Crystal record: Cs2SnHg2Te4 (C2/m)

The starting structure is a calculated one from the Alexandria database (agm004559169).

Method
HSE06: hybrid DFT (our DFT code), gave the structure
r2SCAN: meta-GGA DFT (our DFT code), relaxed for itself
HISS+SOC: hybrid DFT (our DFT code), at the HSE06 geometry
SevenNet-0: machine-learned potential, relaxed for itself

Computing times, on virtual CPUs of a shared AMD EPYC server
Method | k-points | One run
HSE06 (our DFT code) | 5×3×5 | 75 s on 4 CPUs
HSE06 (VASP) | 3×2×3 | not given
r2SCAN (our DFT code) | 5×3×5 | 1.9 min on 1 CPU
r2SCAN+rVV10 (our DFT code) | 5×3×5 | 39 s on 2 CPUs
HISS+SOC (our DFT code) | 3×2×3 | 3.1 min on 6 CPUs
SevenNet-0 | n/a | under 1 s on 1 CPU
One run is the wall time to compute the 9-atom cell from scratch, at fixed geometry with those k-points, plus any analysis of its bands, orbitals and charges, which differs between methods. Semilocal runs correct the energies, forces and stresses of HSE06 (VASP) for a coarse k-mesh, and a single run's time leaves them out.

HISS is a doubly range-separated hybrid on PBE, with exact exchange only at middle range.

Properties
Band gap (eV): HSE06 gives 0.76, r2SCAN gives 0.36, HISS+SOC gives 0.89
Formation energy (eV/atom): HSE06 gives −0.622, r2SCAN gives −0.636, SevenNet-0 gives −0.585
Volume per atom (Å³): HSE06 gives 38.85, r2SCAN gives 38.79, SevenNet-0 gives 39.72
Bulk modulus (GPa): SevenNet-0 gives 15
Harmonic-mean hole mass (m_e): r2SCAN gives 0.82
Shear modulus (GPa): SevenNet-0 gives 6

In HSE06 the gap is indirect; the conduction edge is mainly Hg s and Te p. LDA in the program VASP disagrees on the volume per atom, giving 35.26 Å³.

Stability
At 0 K, PBEsol in our DFT code finds no imaginary vibration at the zone centre, though SevenNet-0 finds a vibration that is very soft or unstable.

Structure
The crystal is monoclinic (C2/m). Its primitive cell in fractional coordinates:
a, b, c = 4.737, 8.947, 9.016 Å; α, β, γ = 107.81°, 105.23°, 90°
Sn 0 0 0
Te 0.1982 0.1693 0.3964
Te 0.8018 0.8307 0.6036
Te 0.4904 0.2405 0.9807
Te 0.5096 0.7595 0.0193
Cs 0.1306 0.5663 0.2612
Cs 0.8694 0.4337 0.7388
Hg 0.3361 0.0262 0.6722
Hg 0.6639 0.9738 0.3278

Sn has 6 Te at 3.24 to 3.30 Å.